Relaxed structures: In2Ga3As5

One point defect at a time was put into In2Ga3As5: In vacancy; Ga interstitial. The perfect cell has 30 atoms. Its lattice was held, and the atoms relaxed.

In2Ga3As5 (Cm), relaxed in r2SCAN (VASP):
{"group": "Cm", "cell": {"a": 7.145, "b": 20.72, "c": 4.127, "beta": 125.29}, "sites": [["As", "2a", 0.2628, 0, 0.263], ["As", "4b", 0.227, 0.1938, 0.2269], ["As", "4b", 0.2642, 0.4063, 0.2642], ["Ga", "2a", 0.004, 0.5, 0.004], ["Ga", "4b", 0.0015, 0.0941, 0.0015], ["In", "4b", 0.4989, 0.1967, 0.9989]]}

In2Ga3As5 (Cm), relaxed in PBEsol (GPAW):
{"group": "Cm", "cell": {"a": 7.148, "b": 20.711, "c": 4.131, "beta": 125.3}, "sites": [["As", "2a", 0.2376, 0.5, 0.7374], ["As", "4b", 0.237, 0.0943, 0.7369], ["As", "4b", 0.2713, 0.3056, 0.7714], ["Ga", "2a", 0.4967, 0, 0.9968], ["Ga", "4b", 0.4989, 0.4057, 0.9989], ["In", "4b", 0.0006, 0.3031, 0.0008]]}

A neutral In vacancy in In2Ga3As5 (Cm), 30-atom cell, relaxed in r2SCAN (VASP):
29
Lattice="-4.1272 0 -5.8323 -8.2545 0 5.8323 -2.0636 10.3602 -2.9161" pbc="T T T"
As -6.167 1.959 -4.444
As -5.838 6.361 -4.418
As -10.33 10.339 -4.442
As -6.176 10.352 -4.427
In -6.157 4.177 -2.97
Ga -6.152 8.329 -2.966
Ga -6.175 0.002 -2.931
Ga -10.387 8.379 -2.884
In -10.435 4.084 -2.826
As -8.258 8.368 -1.567
As -4.114 8.409 -1.519
As -8.251 4.034 -1.356
As -12.401 8.202 -1.425
As -4.109 4.021 -1.323
As -12.415 4.293 -1.117
Ga -12.384 2.045 -0.109
Ga -12.396 10.283 -0.087
Ga -8.262 1.951 -0.026
Ga -4.114 1.962 0.006
Ga -8.26 10.337 -0.049
In -8.377 6.272 0.057
In -4.003 6.276 0.061
As -10.328 1.951 1.373
As -6.205 1.958 1.394
As -10.325 10.342 1.38
As -10.629 6.344 1.47
As -6.193 6.325 1.586
In -10.247 4.142 2.934
Ga -10.292 8.347 2.916

A neutral In vacancy in In2Ga3As5 (Cm), 30-atom cell, relaxed in PBEsol (GPAW):
29
Lattice="-4.1307 0 -5.8332 -8.2613 0 5.8332 -2.0653 10.3553 -2.9166" pbc="T T T"
Ga -8.254 10.347 -5.84
As -5.771 6.34 -4.51
As -6.173 1.97 -4.438
As -10.342 10.323 -4.424
As -6.18 10.341 -4.425
In -6.167 4.207 -2.993
Ga -6.158 8.28 -2.988
Ga -10.409 8.355 -2.854
In -10.455 4.098 -2.805
As -8.256 8.341 -1.561
As -4.114 8.382 -1.527
As -4.111 4.037 -1.35
As -8.251 4.056 -1.371
As -12.416 8.107 -1.367
As -12.436 4.38 -1.093
Ga -12.393 2.084 -0.105
Ga -12.399 10.257 -0.092
Ga -8.271 1.966 -0.022
Ga -4.125 1.972 0.011
Ga -8.27 10.324 -0.039
In -8.392 6.265 0.087
In -3.998 6.264 0.073
As -10.338 1.968 1.391
As -6.214 1.977 1.413
As -10.707 6.333 1.398
As -10.334 10.344 1.399
As -6.193 6.309 1.576
In -10.241 4.177 2.92
Ga -10.277 8.308 2.908

A neutral Ga interstitial in In2Ga3As5 (Cm), 30-atom cell, relaxed in r2SCAN (VASP):
31
Lattice="-4.1272 0 -5.8323 -8.2545 0 5.8323 -2.0636 10.3602 -2.9161" pbc="T T T"
In -4.277 6.311 -5.647
As -6.176 1.944 -4.475
As -6.175 10.359 -4.477
As -6.323 6.345 -4.128
Ga -6.167 0.019 -2.96
In -10.306 3.865 -3.008
Ga -10.299 8.534 -2.988
In -6.197 4.03 -2.889
Ga -6.179 8.464 -2.91
Ga -2.06 8.451 -2.909
As -8.259 0.057 -1.603
Ga -10.389 6.266 -1.543
As -12.398 8.439 -1.521
As -8.224 8.438 -1.531
As -4.12 8.45 -1.549
As -12.37 4.032 -1.304
As -8.264 3.999 -1.312
As -4.116 3.993 -1.335
In -4.089 6.285 -0.08
Ga -12.365 1.949 -0.015
Ga -8.29 1.938 -0.028
Ga -4.088 1.927 -0.038
Ga -8.279 10.347 -0.022
In -8.185 6.293 0.101
As -6.193 1.821 1.276
As -10.314 1.948 1.379
As -6.102 6.322 1.583
As -10.327 6.365 1.661
Ga -10.302 0.024 2.892
In -10.297 4.07 2.928
As -8.252 0.01 4.299

A neutral Ga interstitial in In2Ga3As5 (Cm), 30-atom cell, relaxed in PBEsol (GPAW):
31
Lattice="-4.1307 0 -5.8332 -8.2613 0 5.8332 -2.0653 10.3553 -2.9166" pbc="T T T"
In -4.32 6.308 -5.641
As -6.18 1.961 -4.476
As -6.181 10.354 -4.483
As -6.36 6.332 -4.125
Ga -6.17 0.022 -2.965
In -10.317 3.863 -3.014
Ga -10.307 8.518 -2.982
In -6.217 4.03 -2.885
Ga -6.195 8.463 -2.903
As -8.262 0.063 -1.604
As -4.123 8.435 -1.554
Ga -10.376 6.238 -1.473
As -12.403 8.401 -1.522
As -8.243 8.406 -1.514
As -4.119 4.007 -1.364
As -8.284 4.025 -1.314
As -12.381 4.062 -1.322
In -4.099 6.279 -0.097
Ga -8.298 1.949 -0.025
Ga -4.086 1.938 -0.047
Ga -12.374 1.97 -0.02
Ga -8.287 10.336 -0.015
In -8.135 6.289 0.128
As -6.193 1.819 1.273
As -10.326 1.956 1.384
As -6.068 6.301 1.609
As -10.336 6.35 1.613
Ga -10.31 0.012 2.885
In -10.303 4.08 2.914
Ga -10.32 8.434 2.913
As -8.264 0.017 4.301
